Relaxed structures: Ga3Te2Se

Sheets with different numbers of layers were taken from layered Ga3Te2Se, stacked as in the bulk. Each sheet stands free in vacuum, and its atoms and in-plane lattice relaxed.

Ga3Te2Se (Cm), relaxed in PBE+D3(BJ):
{"group": "Cm", "cell": {"a": 16.959, "b": 4.01, "c": 10.216, "beta": 103.7}, "sites": [["Ga", "2a", 0.0616, 0.5, 0.0777], ["Ga", "2a", 0.1384, 0, 0.4244], ["Ga", "2a", 0.2449, 0, 0.3023], ["Ga", "2a", 0.2588, 0.5, 0.7072], ["Ga", "2a", 0.3651, 0.5, 0.5835], ["Ga", "2a", 0.4319, 0, 0.9085], ["Se", "2a", 0.3458, 0.5, 0.9402], ["Se", "2a", 0.453, 0, 0.6735], ["Te", "2a", 0.0374, 0.5, 0.3289], ["Te", "2a", 0.1534, 0, 0.6886], ["Te", "2a", 0.16, 0, 0.0467], ["Te", "2a", 0.3496, 0.5, 0.3186]]}

A sheet of Ga3Te2Se (Cm), 1 layer, relaxed in PBE+D3(BJ):
12
Lattice="11.6906 -0.0146 0 -0.6799 3.9433 0 0 0 18.5184" pbc="T T F"
Te 4.938 2.882 6.478
Te 1.671 0.288 7.256
Se 8.668 1.495 7.566
Ga 4.226 0.729 7.89
Ga 6.932 3.226 8.19
Ga 0.742 2.158 8.925
Ga 10.119 1.745 9.585
Ga 4.159 0.717 10.335
Ga 6.878 3.216 10.618
Te 2.261 2.42 11.132
Se 9.277 3.63 11.06
Te 6.193 1.068 12.026

A sheet of Ga3Te2Se (Cm), 2 layers, relaxed in PBE+D3(BJ):
24
Lattice="11.7343 -0.0108 0 -0.6811 3.9505 0 0 0 25.7559" pbc="T T F"
Te 4.981 2.893 6.448
Te 1.661 0.286 7.235
Se 8.697 1.499 7.59
Ga 4.235 0.73 7.828
Ga 6.953 3.233 8.202
Ga 0.737 2.161 8.908
Ga 10.158 1.751 9.602
Ga 4.204 0.725 10.265
Ga 6.893 3.222 10.633
Te 2.319 2.434 11.063
Se 9.299 3.637 11.078
Te 6.175 1.065 12.006
Te 0.929 0.16 13.763
Te 8.788 1.515 14.536
Se 4.013 2.726 14.79
Ga 11.327 1.953 15.194
Ga 2.959 0.51 15.42
Ga 7.816 3.382 16.183
Ga 5.488 2.98 16.8
Ga 11.23 1.936 17.631
Ga 2.919 0.503 17.85
Se 5.325 0.918 18.272
Te 9.32 3.641 18.407
Te 1.569 2.304 19.273
